Computed properties of LuScF6 (P-3m1)

The starting structure is that of LuF3 (P-3m1), with 1/2 of the Lu replaced by Sc in one ordered arrangement.

VASP relaxed the cell in PBE, with PBE PAW potentials (F, Sc_sv, Lu_3), a 520 eV cutoff, Gaussian smearing of 0.02 eV. A copy was also relaxed with the machine-learned potential SevenNet-l3i5+D3(BJ) and PBEsol (GPAW).

Computing times, on virtual CPUs of a shared server
Method | k-points | One run
PBE (VASP) | 8×8×3 | not given
PBEsol (GPAW) | 8×8×3 | 2.6 min on 2 CPUs
r2SCAN (GPAW) | 8×8×3 | 5.1 min on 4 CPUs
TPSS (VASP) | 8×8×3 | not given
SevenNet-l3i5+D3(BJ) | n/a | under 1 s on 1 CPU
One run is the wall time to compute the 8-atom cell from scratch, at fixed geometry with those k-points, plus any analysis of its bands, orbitals and charges, which differs between methods.

A machine-learned potential finds that this structure, once disturbed, distorts and gains at least 27 meV per atom. PBE (VASP): With the Lu_3 pseudopotential, Lu's bonds to O and F come out up to about 1% shorter than in all-electron runs with the same functional, and volumes up to 4% smaller.

data_LuScF6
_symmetry_space_group_name_H-M 'P-3m1'
_symmetry_Int_Tables_number 164
_cell_length_a 3.816
_cell_length_b 3.816
_cell_length_c 8.319
_cell_angle_alpha 90
_cell_angle_beta 90
_cell_angle_gamma 120
loop_
_atom_site_label
_atom_site_fract_x
_atom_site_fract_y
_atom_site_fract_z
F1 0.3333 0.6667 0.059
F2 0 0 0.2564
F3 0.6667 0.3333 0.4508
Sc1 0 0 0.5
Lu1 0 0 0

Lu has 8 F at 2.13 to 2.26 Å; Sc has 8 F at 2.03 to 2.24 Å.

At 0 K, local-orbital PBE in the program SIESTA finds it unstable, with imaginary vibration at the zone centre (down to 45i cm⁻¹).

Property | PBE | SevenNet-l3i5+D3(BJ) | PBEsol
Band gap (eV) | 5.85 | n/a | 5.97
Formation energy (eV/atom) | −3.969 | −4.057 | −3.909
Volume per atom (Å³) | 13.12 | 12.93 | 12.72
Bulk modulus (GPa) | n/a | 98 | n/a
Highest TO phonon at Γ (cm⁻¹) | n/a | 598 | n/a

In PBE the gap is direct; the valence edge is mainly F p; the conduction edge is mainly Sc d.